Computed properties of ReMoO6 (P4212)

This crystal was modelled from WMoO6 (P4212; itself made from WO3 by substitution) by replacing W by Re.

Method
LDA: plane-wave DFT, gave the structure
MACE-MPA-0: machine-learned potential, relaxed for itself
r2SCAN: meta-GGA DFT, relaxed for itself

Computing times, on virtual CPUs of a shared Intel Xeon (Granite Rapids) server
Method | k-points | One run
LDA | 6×6×4 | 1.7 min on 1 CPU
r2SCAN | 6×6×4 | 60 s on 1 CPU
HSE06 | 4×4×2 | 2 min on 4 CPUs
MACE-MPA-0 | n/a | under 1 s on 1 CPU
One run is the wall time to compute the 16-atom cell from scratch, at fixed geometry with those k-points, plus any analysis of its bands, orbitals and charges, which differs between methods.

A machine-learned potential finds that this structure, once disturbed, distorts and gains at least 7 meV per atom. The density of states is a broadened average over interpolated bands, and can be 20% or more from the value at the Fermi level itself. The orbitals' densities at the program's own Fermi level add up to more than the LDA density of states. Two such values in three are over 10% too low, and some by half. LDA: This metal's phonons change too much with the k-mesh or smearing to give.

Structure
The crystal is tetragonal, P4212 (No. 90), with a = 5.255 Å, c = 7.511 Å. Its sites are O 4f (0.238, 0.238, 1/2), 4e (0.213, 0.213, 0), 2c (1/2, 0, 0.257), 2c (0, 1/2, 0.252); Mo 2c (1/2, 0, 0.010); Re 2c (0, 1/2, 0.492).

Properties
Property | LDA | MACE-MPA-0 | r2SCAN
Formation energy (eV/atom) | −2.102 | n/a | −1.886
Volume per atom (Å³) | 12.97 | 13.91 | 13.32
Density of states within 0.4 eV of E_F (states/eV per atom) | 0.15 | n/a | 0.18

It has no band gap in LDA, and the states at the Fermi level are mainly Re d, O p and Mo d.

Stability
At 0 K, LDA finds it unstable, with imaginary vibration at the zone centre (down to 53i cm⁻¹).